Monoclinic K2Lu4TaNbO12 from first principles

This crystal was built from KLa2NbO6 (C2/m) by replacing La by Y, then replacing Y by Lu, then replacing 50% of the Nb by Ta in an ordered pattern.

Structure relaxed by r2SCAN in a DFT program. Relaxed separately: the hybrid HSE06 and PBEsol.

Computing times, on virtual CPUs of a shared AMD EPYC server
Method | k-points | One run
r2SCAN | 4×4×3 | 2.3 min on 1 CPU
PBEsol | 4×4×3 | 68 s on 1 CPU
r2SCAN+D3(BJ) | 4×4×3 | 2.4 min on 2 CPUs
PBE0+SOC | 3×3×2 | 3.8 min on 8 CPUs
HSE06 | 3×3×2 | 1.7 min on 2 CPUs
One run is the wall time to compute the 20-atom cell from scratch, at fixed geometry with those k-points, plus any analysis of its bands, orbitals and charges, which differs between methods. Semilocal runs correct the energies, forces and stresses of PBE0+SOC and HSE06 for a coarse k-mesh, and a single run's time leaves them out.

The HSE06 k-mesh is coarse, which can put its gap about 0.05 eV off.

The crystal is monoclinic, Cm (No. 8), with a = 12.140 Å, b = 5.493 Å, c = 8.368 Å, β = 105.8°. Its sites are O 4b (0.4999, 0.251, 0.001), 2a (0.6678, 0, 0.486), 2a (0.3319, 0, 0.514), 4b (0.4521, 0.239, 0.284), 4b (0.0479, 0.261, 0.716), 4b (0.2712, 0.260, 0.835), 4b (0.2290, 0.241, 0.163); K 2a (0.8842, 0, 0.525), 2a (0.1160, 0, 0.475); Ta 2a (0.6608, 0, 0.704); Nb 2a (0.3394, 0, 0.297); Lu 2a (0.8745, 0, 0.067), 2a (0.1249, 0, 0.934), 2a (0.5856, 0, 0.197), 2a (0.4147, 0, 0.803). Ta has 5 O at 1.85 to 1.99 Å; Nb has 5 O at 1.84 to 2.00 Å.

Property | r2SCAN | HSE06 | PBEsol
Band gap (eV) | 3.90 | 5.26 | 3.44
Formation energy (eV/atom) | −3.296 | −3.125 | −3.078
Volume per atom (Å³) | 13.43 | 13.54 | 13.26
Mean static permittivity | 16.3 | n/a | 17.2
Bulk modulus (GPa) | n/a | n/a | 119
Mean electronic permittivity | 3.86 | n/a | 4.19

In r2SCAN the gap is nearly direct; the valence edge is mainly O p; the conduction edge is mainly Nb d.

At 0 K, r2SCAN finds no imaginary vibration at the zone centre, though HSE06 finds it unstable against strain.